Relaxed structures: NbS

In NbS, one Nb atom in 18 was replaced by V, Zr or Mo. All runs used one cell of 36 atoms, in which the atoms and the lattice relaxed.

V substituting for Nb in NbS (P-3m1), 1 in 18, relaxed in r2SCAN:
{"group": "R-3m", "cell": {"a": 9.883, "c": 19.798}, "sites": [["Nb", "3b", 0, 0, 0.5], ["Nb", "6c", 0, 0, 0.1655], ["Nb", "6c", 0, 0, 0.3333], ["Nb", "18f", 0, 0.3371, 0], ["Nb", "18g", 0, 0.336, 0.5], ["S", "18h", 0.1093, 0.2186, 0.081], ["S", "18h", 0.1108, 0.2215, 0.7498], ["S", "18h", 0.111, 0.5555, 0.0841], ["V", "3a", 0, 0, 0]]}

V substituting for Nb in NbS (P-3m1), 1 in 18, relaxed in PBEsol:
{"group": "R-3m", "cell": {"a": 9.743, "c": 19.737}, "sites": [["Nb", "3b", 0, 0, 0.5], ["Nb", "6c", 0, 0, 0.1661], ["Nb", "6c", 0, 0, 0.3332], ["Nb", "18f", 0, 0.3342, 0], ["Nb", "18g", 0, 0.3345, 0.5], ["S", "18h", 0.109, 0.218, 0.0816], ["S", "18h", 0.111, 0.222, 0.7499], ["S", "18h", 0.111, 0.5555, 0.0835], ["V", "3a", 0, 0, 0]]}

V substituting for Nb in NbS (P-3m1), 1 in 18, relaxed in r2SCAN+SOC:
{"group": "R-3m", "cell": {"a": 9.882, "c": 19.8}, "sites": [["Nb", "3b", 0, 0, 0.5], ["Nb", "6c", 0, 0, 0.1656], ["Nb", "6c", 0, 0, 0.3333], ["Nb", "18f", 0, 0.337, 0], ["Nb", "18g", 0, 0.336, 0.5], ["S", "18h", 0.1093, 0.2186, 0.081], ["S", "18h", 0.1108, 0.2215, 0.7498], ["S", "18h", 0.111, 0.5555, 0.0841], ["V", "3a", 0, 0, 0]]}

V substituting for Nb in NbS (P-3m1), 1 in 18, relaxed in HSE06:
{"group": "R-3m", "cell": {"a": 9.801, "c": 19.683}, "sites": [["Nb", "3b", 0, 0, 0.5], ["Nb", "6c", 0, 0, 0.1661], ["Nb", "6c", 0, 0, 0.3332], ["Nb", "18f", 0, 0.3363, 0], ["Nb", "18g", 0, 0.3364, 0.5], ["S", "18h", 0.1092, 0.2183, 0.0815], ["S", "18h", 0.1107, 0.5554, 0.0839], ["S", "18h", 0.1109, 0.2218, 0.7497], ["V", "3a", 0, 0, 0]]}

Zr substituting for Nb in NbS (P-3m1), 1 in 18, relaxed in r2SCAN:
{"group": "R-3m", "cell": {"a": 9.912, "c": 19.962}, "sites": [["Nb", "3b", 0, 0, 0.5], ["Nb", "6c", 0, 0, 0.1664], ["Nb", "6c", 0, 0, 0.3334], ["Nb", "18f", 0, 0.3393, 0], ["Nb", "18g", 0, 0.3326, 0.5], ["S", "18h", 0.108, 0.554, 0.7502], ["S", "18h", 0.1108, 0.2217, 0.4173], ["S", "18h", 0.111, 0.222, 0.7501], ["Zr", "3a", 0, 0, 0]]}

Zr substituting for Nb in NbS (P-3m1), 1 in 18, relaxed in PBEsol:
{"group": "R-3m", "cell": {"a": 9.777, "c": 19.867}, "sites": [["Nb", "3b", 0, 0, 0.5], ["Nb", "6c", 0, 0, 0.1665], ["Nb", "6c", 0, 0, 0.3334], ["Nb", "18f", 0, 0.3372, 0], ["Nb", "18g", 0, 0.3325, 0.5], ["S", "18h", 0.1082, 0.5541, 0.7504], ["S", "18h", 0.1109, 0.2218, 0.417], ["S", "18h", 0.111, 0.222, 0.7501], ["Zr", "3a", 0, 0, 0]]}

Zr substituting for Nb in NbS (P-3m1), 1 in 18, relaxed in r2SCAN+SOC:
{"group": "R-3m", "cell": {"a": 9.911, "c": 19.962}, "sites": [["Nb", "3b", 0, 0, 0.5], ["Nb", "6c", 0, 0, 0.1665], ["Nb", "6c", 0, 0, 0.3335], ["Nb", "18f", 0, 0.3391, 0], ["Nb", "18g", 0, 0.3327, 0.5], ["S", "18h", 0.108, 0.554, 0.7502], ["S", "18h", 0.1109, 0.2217, 0.4173], ["S", "18h", 0.111, 0.222, 0.7501], ["Zr", "3a", 0, 0, 0]]}

Zr substituting for Nb in NbS (P-3m1), 1 in 18, relaxed in HSE06:
{"group": "R-3m", "cell": {"a": 9.822, "c": 19.864}, "sites": [["Nb", "3b", 0, 0, 0.5], ["Nb", "6c", 0, 0, 0.1663], ["Nb", "6c", 0, 0, 0.3336], ["Nb", "18f", 0, 0.3393, 0], ["Nb", "18g", 0, 0.3327, 0.5], ["S", "18h", 0.108, 0.554, 0.7502], ["S", "18h", 0.1109, 0.2217, 0.4174], ["S", "18h", 0.1109, 0.2218, 0.75], ["Zr", "3a", 0, 0, 0]]}

Mo substituting for Nb in NbS (P-3m1), 1 in 18, relaxed in r2SCAN:
{"group": "R-3m", "cell": {"a": 9.881, "c": 19.852}, "sites": [["Mo", "3a", 0, 0, 0], ["Nb", "3b", 0, 0, 0.5], ["Nb", "6c", 0, 0, 0.1663], ["Nb", "6c", 0, 0, 0.3331], ["Nb", "18f", 0, 0.3324, 0], ["Nb", "18g", 0, 0.3353, 0.5], ["S", "18h", 0.1104, 0.2209, 0.083], ["S", "18h", 0.1108, 0.5554, 0.0833], ["S", "18h", 0.1111, 0.5555, 0.4165]]}

Mo substituting for Nb in NbS (P-3m1), 1 in 18, relaxed in PBEsol:
{"group": "R-3m", "cell": {"a": 9.751, "c": 19.767}, "sites": [["Mo", "3a", 0, 0, 0], ["Nb", "3b", 0, 0, 0.5], ["Nb", "6c", 0, 0, 0.1665], ["Nb", "6c", 0, 0, 0.3331], ["Nb", "18f", 0, 0.3318, 0], ["Nb", "18g", 0, 0.3344, 0.5], ["S", "18h", 0.1104, 0.2207, 0.0831], ["S", "18h", 0.1108, 0.5554, 0.0832], ["S", "18h", 0.1109, 0.5555, 0.4165]]}

Mo substituting for Nb in NbS (P-3m1), 1 in 18, relaxed in r2SCAN+SOC:
{"group": "R-3m", "cell": {"a": 9.881, "c": 19.852}, "sites": [["Mo", "3a", 0, 0, 0], ["Nb", "3b", 0, 0, 0.5], ["Nb", "6c", 0, 0, 0.1664], ["Nb", "6c", 0, 0, 0.3331], ["Nb", "18f", 0, 0.3324, 0], ["Nb", "18g", 0, 0.3353, 0.5], ["S", "18h", 0.1104, 0.2209, 0.083], ["S", "18h", 0.1108, 0.5554, 0.0833], ["S", "18h", 0.1111, 0.5556, 0.4165]]}

Mo substituting for Nb in NbS (P-3m1), 1 in 18, relaxed in HSE06:
{"group": "R-3m", "cell": {"a": 9.797, "c": 19.736}, "sites": [["Mo", "3a", 0, 0, 0], ["Nb", "3b", 0, 0, 0.5], ["Nb", "6c", 0, 0, 0.1669], ["Nb", "6c", 0, 0, 0.3329], ["Nb", "18f", 0, 0.3324, 0], ["Nb", "18g", 0, 0.3355, 0.5], ["S", "18h", 0.1103, 0.2206, 0.0831], ["S", "18h", 0.1108, 0.5554, 0.0832], ["S", "18h", 0.1109, 0.5555, 0.4165]]}
